Relaxed structures: TeO3

Hydrostatic pressure was applied to TeO3. The atoms and the lattice relaxed at each pressure.

TeO3 (R-3c), at 5 GPa, relaxed in PBE (VASP):
{"group": "R-3c", "cell": {"a": 4.928, "c": 13.186}, "sites": [["O", "18e", 0, 0.3522, 0.25], ["Te", "6b", 0, 0, 0]]}

TeO3 (R-3c), at 10 GPa, relaxed in PBE (VASP):
{"group": "R-3c", "cell": {"a": 4.835, "c": 13.144}, "sites": [["O", "18e", 0, 0.3432, 0.25], ["Te", "6b", 0, 0, 0]]}

TeO3 (R-3c), at 15 GPa, relaxed in PBE (VASP):
{"group": "R-3c", "cell": {"a": 4.762, "c": 13.099}, "sites": [["O", "18e", 0, 0.3365, 0.75], ["Te", "6b", 0, 0, 0]]}
